Relaxed structures: CuSbS2

Films of CuSbS2 were cut with (010) or (100) faces. Each has the bulk's composition, and bare surfaces. The in-plane lattice was held at the bulk's, and all atoms relaxed.

CuSbS2 (Pnma), relaxed in PW91 (SIESTA):
{"group": "Pnma", "cell": {"a": 6.174, "b": 3.877, "c": 14.506}, "sites": [["Cu", "4c", 0.2473, 0.25, 0.171], ["S", "4c", 0.1271, 0.75, 0.822], ["S", "4c", 0.131, 0.25, 0.596], ["Sb", "4c", 0.2298, 0.25, 0.938]]}

The (010) surface of CuSbS2 (Pnma), 9.6 Å film, relaxed in PBE (VASP):
40
Lattice="14.4836 0 0 0 6.1346 0 0 0 20.6698" pbc="T T F"
S 8.548 0.898 6.45
S 13.177 3.966 6.45
S 4.691 2.166 6.521
S 2.551 5.233 6.521
Sb 13.772 1.68 6.694
Sb 7.954 4.747 6.694
Cu 2.808 1.187 7.275
Cu 4.434 4.254 7.275
S 11.934 0.845 8.276
Cu 9.726 1.594 8.295
Sb 6.319 1.755 8.274
S 9.791 3.912 8.276
Cu 11.999 4.662 8.295
Sb 0.923 4.823 8.274
S 1.226 2.234 8.465
S 6.016 5.301 8.465
S 8.915 0.829 10.335
Cu 2.505 1.357 10.335
Sb 13.381 1.515 10.335
S 4.667 2.128 10.335
S 12.811 3.896 10.335
Cu 4.737 4.425 10.335
Sb 8.345 4.583 10.335
S 2.574 5.196 10.335
S 1.226 2.234 12.205
S 6.016 5.301 12.205
S 11.934 0.845 12.394
Cu 9.726 1.594 12.374
Sb 6.319 1.755 12.395
S 9.791 3.912 12.394
Cu 11.999 4.662 12.374
Sb 0.923 4.823 12.395
Cu 2.808 1.187 13.395
Cu 4.434 4.254 13.395
Sb 13.772 1.68 13.975
Sb 7.954 4.747 13.975
S 4.691 2.166 14.149
S 2.551 5.233 14.149
S 8.548 0.898 14.22
S 13.177 3.966 14.22

The (010) surface of CuSbS2 (Pnma), 9.6 Å film, relaxed in PW91 (SIESTA):
40
Lattice="14.5079 0 0 0 6.1752 0 0 0 20.6698" pbc="T T F"
S 8.566 0.923 6.393
S 13.196 4.01 6.393
S 4.724 2.201 6.486
S 2.53 5.289 6.486
Sb 13.78 1.684 6.621
Sb 7.982 4.771 6.621
Cu 2.867 1.198 7.309
Cu 4.387 4.286 7.309
S 11.949 0.835 8.247
S 9.813 3.923 8.247
Cu 9.733 1.591 8.276
Sb 6.363 1.773 8.268
Cu 12.029 4.678 8.276
Sb 0.891 4.861 8.268
S 1.209 2.235 8.459
S 6.045 5.322 8.459
S 8.918 0.843 10.335
Cu 2.503 1.374 10.335
Sb 13.42 1.508 10.335
S 4.677 2.148 10.335
S 12.844 3.931 10.335
Cu 4.751 4.461 10.335
Sb 8.342 4.596 10.335
S 2.577 5.236 10.335
S 1.209 2.235 12.211
S 6.045 5.322 12.211
S 11.949 0.835 12.423
Cu 9.733 1.591 12.394
Sb 6.363 1.773 12.402
S 9.813 3.923 12.423
Cu 12.029 4.678 12.394
Sb 0.891 4.861 12.402
Cu 2.867 1.198 13.361
Cu 4.387 4.286 13.361
Sb 13.78 1.684 14.049
Sb 7.982 4.771 14.049
S 4.724 2.201 14.184
S 2.53 5.289 14.184
S 8.566 0.923 14.277
S 13.196 4.01 14.277

The (100) surface of CuSbS2 (Pnma), 9.2 Å film, relaxed in PBE (VASP):
24
Lattice="3.8331 0 0 0 14.4836 0 0 0 20.6391" pbc="T T F"
S 2.875 10.046 6.407
Sb 2.875 0.808 6.688
Sb 0.958 8.439 7.068
S 0.958 13.486 7.253
Cu 2.875 11.894 7.641
Cu 0.958 4.515 7.688
S 2.875 5.751 7.704
S 0.958 2.303 7.848
S 0.958 8.693 9.545
S 2.875 11.87 9.894
Cu 0.958 2.384 10.145
Sb 2.875 6.313 10.16
Cu 2.875 9.626 10.494
Sb 0.958 13.555 10.479
S 0.958 4.629 10.745
S 2.875 1.452 11.094
S 2.875 9.545 12.791
S 0.958 12.993 12.935
Cu 0.958 4.652 12.999
Cu 2.875 11.757 12.951
S 2.875 6.244 13.386
Sb 2.875 1.197 13.571
Sb 0.958 8.05 13.951
S 0.958 2.804 14.232

The (100) surface of CuSbS2 (Pnma), 9.2 Å film, relaxed in PW91 (SIESTA):
24
Lattice="3.8756 0 0 0 14.5079 0 0 0 20.6391" pbc="T T F"
S 2.907 10.009 6.333
Sb 2.907 0.801 6.683
Sb 0.969 8.386 7.051
S 0.969 13.473 7.282
Cu 2.907 11.826 7.629
S 2.907 5.819 7.731
S 0.969 2.328 7.829
Cu 0.969 4.57 7.753
S 0.969 8.716 9.566
S 2.907 11.914 9.888
Cu 0.969 2.411 10.137
Sb 2.907 6.393 10.244
Sb 0.969 13.647 10.395
Cu 2.907 9.665 10.503
S 0.969 4.66 10.751
S 2.907 1.463 11.073
S 2.907 9.581 12.81
Cu 2.907 11.824 12.886
S 0.969 13.073 12.908
Cu 0.969 4.573 13.01
S 2.907 6.219 13.357
Sb 2.907 1.132 13.588
Sb 0.969 8.055 13.956
S 0.969 2.755 14.306
